Relaxed structures: FeSe

The crystal structure of FeSe was changed from P63/mmc to wurtzite or rocksalt. The composition was held, and the atoms and the lattice relaxed within each structure's symmetry.

FeSe (P63mc), spin-polarized, not the ground state, relaxed in PBE (VASP):
{"group": "P6_3mc", "cell": {"a": 3.901, "c": 6.684}, "sites": [["Fe", "2b", "1/3", "2/3", 0.0072], ["Se", "2b", "1/3", "2/3", 0.3688]]}

FeSe (Fm-3m), spin-polarized, not the ground state, unstable to distortion according to a learned potential, relaxed in PBE (VASP):
{"group": "Fm-3m", "cell": {"a": 5.156}, "sites": [["Fe", "4a", 0, 0, 0], ["Se", "4b", 0, 0, 0.5]]}
